Triclinic AgFeClBr3 from first principles

The starting structure is a calculated one from the Open Quantum Materials Database.

Method
Structure relaxed by PBEsol in the program VASP. Also run on that structure: the hybrid HSE06 (VASP). Relaxed separately: the machine-learned potential MACE-MPA-0.

Computing times, on virtual CPUs of a shared AMD EPYC server
Method | k-points | One run
PBEsol (VASP) | 4×4×3 | 3.6 min on 8 CPUs
r2SCAN (VASP) | 4×4×3 | 7.6 min on 8 CPUs
revM11 (VASP) | 2×2×2 | 15 min on 16 CPUs
HSE06 (VASP) | 2×2×2 | 6.4 min on 16 CPUs
MACE-MPA-0 | n/a | under 1 s on 1 CPU
One run is the wall time to compute the 12-atom cell from scratch, at fixed geometry with those k-points, plus any analysis of its bands, orbitals and charges, which differs between methods.

The formation energy's elemental references include the Br2 molecule. Bulk AgFeClBr3 was computed with one antiparallel order, which can lower its symmetry. At its relaxed geometry under PBEsol, the parallel order ends about 30 meV per magnetic atom higher, and no other order was tried.

Structure
data_AgFeClBr3
_symmetry_space_group_name_H-M 'P1'
_symmetry_Int_Tables_number 1
_cell_length_a 5.754
_cell_length_b 5.789
_cell_length_c 6.701
_cell_angle_alpha 115.31
_cell_angle_beta 114.12
_cell_angle_gamma 91.33
loop_
_atom_site_label
_atom_site_fract_x
_atom_site_fract_y
_atom_site_fract_z
Cl1 0.1613 0.1014 0.7457
Fe1 0.2473 0.7545 0.5061
Br1 0.3891 0.8569 0.2667
Br2 0.5791 0.6149 0.7383
Br3 0.8675 0.4136 0.258
Ag1 0.002 0.0016 0.0076

Properties
Property | Method and value
Band gap (eV) | PBEsol gives 0.89, HSE06 gives 2.69
Formation energy (eV/atom) | PBEsol gives −0.569, MACE-MPA-0 gives −0.687
Volume per atom (Å³) | PBEsol gives 29.80, MACE-MPA-0 gives 34.95
Bulk modulus (GPa) | MACE-MPA-0 gives 5

In PBEsol the gap is indirect; the valence edge is mainly Br p and Fe d; the conduction edge is mainly Fe d. revM11 typically makes a semiconductor's gap 4.3 eV too wide. The hybrid revM11 in the program VASP disagrees on the band gap, giving 7.90 eV. PBEsol+DMFT in the program w2dynamics has no result, as it moved more charge than its fixed density allows.

Stability
At 0 K, MACE-MPA-0 finds no imaginary vibration at the zone centre.